Relaxed structures: Ti3S

In Ti3S, every S atom was replaced by O, Se or Te. Each began in the structure of Ti3S, and the atoms and the lattice relaxed within its symmetry.

Ti3S (Cmcm), relaxed in OFR2 (VASP):
{"group": "Cmcm", "cell": {"a": 3.324, "b": 9.303, "c": 7.674}, "sites": [["S", "4c", 0, 0.2346, 0.25], ["Ti", "4c", 0, 0.0546, 0.75], ["Ti", "8f", 0, 0.3608, 0.5452]]}

Ti3S (Cmcm), relaxed in LDA (SIESTA):
{"group": "Cmcm", "cell": {"a": 3.289, "b": 9.148, "c": 7.567}, "sites": [["S", "4c", 0, 0.2364, 0.25], ["Ti", "4c", 0, 0.0537, 0.75], ["Ti", "8f", 0, 0.3607, 0.5462]]}

Ti3O (Cmcm), unstable to distortion according to a learned potential, relaxed in r2SCAN (our DFT code):
{"group": "Cmcm", "cell": {"a": 2.831, "b": 10.199, "c": 8.007}, "sites": [["O", "4c", 0, 0.0958, 0.25], ["Ti", "4c", 0, 0.0957, 0.75], ["Ti", "8f", 0, 0.3677, 0.5686]]}

Ti3O (Cmcm), unstable to distortion according to a learned potential, relaxed in PBEsol (our DFT code):
{"group": "Cmcm", "cell": {"a": 2.801, "b": 10.069, "c": 7.953}, "sites": [["O", "4c", 0, 0.0923, 0.25], ["Ti", "4c", 0, 0.1003, 0.75], ["Ti", "8f", 0, 0.3679, 0.569]]}

Ti3O (Cmcm), unstable to distortion according to a learned potential, relaxed in HSE06 (our DFT code):
{"group": "Cmcm", "cell": {"a": 2.874, "b": 10.221, "c": 7.849}, "sites": [["O", "4c", 0, 0.1097, 0.25], ["Ti", "4c", 0, 0.0861, 0.75], ["Ti", "8f", 0, 0.3702, 0.5696]]}

Ti3Te (Cmcm), relaxed in OFR2 (VASP):
{"group": "Cmcm", "cell": {"a": 3.496, "b": 9.917, "c": 8.401}, "sites": [["Te", "4c", 0, 0.2307, 0.25], ["Ti", "4c", 0, 0.0518, 0.75], ["Ti", "8f", 0, 0.3719, 0.5341]]}

Ti3Te (Cmcm), relaxed in LDA (SIESTA):
{"group": "Cmcm", "cell": {"a": 3.442, "b": 9.783, "c": 8.347}, "sites": [["Te", "4c", 0, 0.23, 0.25], ["Ti", "4c", 0, 0.0523, 0.75], ["Ti", "8f", 0, 0.3741, 0.5331]]}

Ti3Se (Cmcm), held on the lattice of Ti3S, relaxed in r2SCAN (our DFT code):
{"group": "Cmcm", "cell": {"a": 3.342, "b": 9.343, "c": 7.688}, "sites": [["Se", "4c", 0, 0.2334, 0.25], ["Ti", "4c", 0, 0.053, 0.75], ["Ti", "8f", 0, 0.3656, 0.541]]}

Ti3Se (Cmcm), held on the lattice of Ti3S, relaxed in PBEsol (our DFT code):
{"group": "Cmcm", "cell": {"a": 3.313, "b": 9.239, "c": 7.606}, "sites": [["Se", "4c", 0, 0.2351, 0.25], ["Ti", "4c", 0, 0.052, 0.75], ["Ti", "8f", 0, 0.3657, 0.5421]]}

Ti3Se (Cmcm), held on the lattice of Ti3S, relaxed in HSE06 (our DFT code):
{"group": "Cmcm", "cell": {"a": 3.335, "b": 9.313, "c": 7.621}, "sites": [["Se", "4c", 0, 0.2329, 0.25], ["Ti", "4c", 0, 0.0539, 0.75], ["Ti", "8f", 0, 0.3649, 0.541]]}
